Eu2SmPt7Sb4 (C2/m)

The starting structure is that of Sm3Pt7Sb4 (C2/m), with the Sm on one of its sites replaced by Eu.

VASP relaxed the atoms and the lattice in PBE+U, with PBE PAW potentials (Sb, Sm_3, Eu, Pt), a 520 eV cutoff, Gaussian smearing of 0.1 eV, U = 6 eV on Eu f and 6×6×6 k-points along the computed cell's own vectors. The spins are collinear and spin–orbit coupling is left out, so no moment has an orbital part. An atom's moment is the part within a sphere round it, so the atoms' moments needn't add up to the cell's. In a test, a search of spin orders like the one below ended with antiparallel spins for three in four known antiferromagnets, and with parallel ones for seven in eight ferromagnets.

Computing times, on virtual CPUs of a shared Intel Xeon server
Method | k-points | Work | Runs | Total CPU time
PBE+U (VASP) | 6×6×6 | 1 cell of 14 atoms, relaxed | 12 | 100 h
A total includes any relaxation, mostly from another method's geometry, and further runs for band edges, spin states, other properties or references, whose cells and meshes can differ.

The 4f electrons of Sm are frozen in the core, as in Sm³⁺, so no computed moment includes theirs. By Hund's rules the free ion has 0.71 μB, from spin and orbit together, and a crystal's field can lower that. The PBE+U formation energy is against the pure elements, each relaxed by the same method, and has no fitted corrections. In a test on known compounds, such values lay typically 0.05 eV per atom from measured enthalpies, and over 0.18 in one case of ten. It doesn't show whether the crystal is stable against other compounds.

Property | Method and value
Net spin moment of the 14-atom cell, without the 4f electrons of Sm | PBE+U gives 14.08 μB
Formation energy | PBE+U gives −0.762 eV/atom
Volume | PBE+U gives 21.91 Å³ per atom

In PBE+U the state given has parallel spins, and no gap or one of under 0.1 eV. Its spins started with sizes of 7 μB on Eu. The crystal was first relaxed from a start with parallel spins, and one other pattern of signs was then tried at that geometry. The first state is the one given. The other had antiparallel spins that cancel, and lay within 1 meV per atom of Eu of it, above or below. So small a difference leaves the true order open. The relaxation kept the symmetry of the atoms and their starting spins. Any distortions of under 0.02 Å were then averaged out.

The crystal is monoclinic (C2/m). Its 14-atom cell in fractional coordinates:
a, b, c = 4.328, 8.467, 9.174 Å; α, β, γ = 73.55°, 103.64°, 104.81°
Sb 0.378 0.1455 0.6106
Sb 0.8236 0.6651 0.9821
Sb 0.1764 0.3349 0.0179
Sb 0.622 0.8545 0.3894
Sm 0.5 0 0
Eu 0.1853 0.6942 0.6764
Eu 0.8147 0.3058 0.3236
Pt 0.1322 0.0463 0.218
Pt 0.3821 0.603 0.1612
Pt 0.5 0.5 0.5
Pt 0.8678 0.9537 0.782
Pt 0.0067 0.6881 0.3252
Pt 0.9933 0.3119 0.6748
Pt 0.6179 0.397 0.8388

Spin moments in μB, without the 4f electrons of Sm, in the same order of atoms:
PBE+U: −0.01 0.00 0.00 −0.01 0.01 6.71 6.71 0.00 0.00 −0.01 0.00 −0.02 −0.02 0.00